Relaxed structures: NaNCO

In NaNCO, every Na atom was replaced by K, Rb or Cs. Each began in the structure of NaNCO, and the atoms and the lattice relaxed within its symmetry.

KNCO (R3m), relaxed in WC (GPAW):
{"group": "R3m", "cell": {"a": 4.162, "c": 15.895}, "sites": [["C", "3a", 0, 0, 0.5043], ["K", "3a", 0, 0, 0.0001], ["N", "3a", 0, 0, 0.5793], ["O", "3a", 0, 0, 0.4273]]}

RbNCO (R3m), relaxed in WC (GPAW):
{"group": "R3m", "cell": {"a": 4.416, "c": 16.242}, "sites": [["C", "3a", 0, 0, 0.4958], ["N", "3a", 0, 0, 0.4223], ["O", "3a", 0, 0, 0.5711], ["Rb", "3a", 0, 0, 0.9998]]}

CsNCO (R3m), relaxed in WC (GPAW):
{"group": "R3m", "cell": {"a": 4.713, "c": 16.626}, "sites": [["C", "3a", 0, 0, 0.4957], ["Cs", "3a", 0, 0, 0.0002], ["N", "3a", 0, 0, 0.4239], ["O", "3a", 0, 0, 0.5692]]}
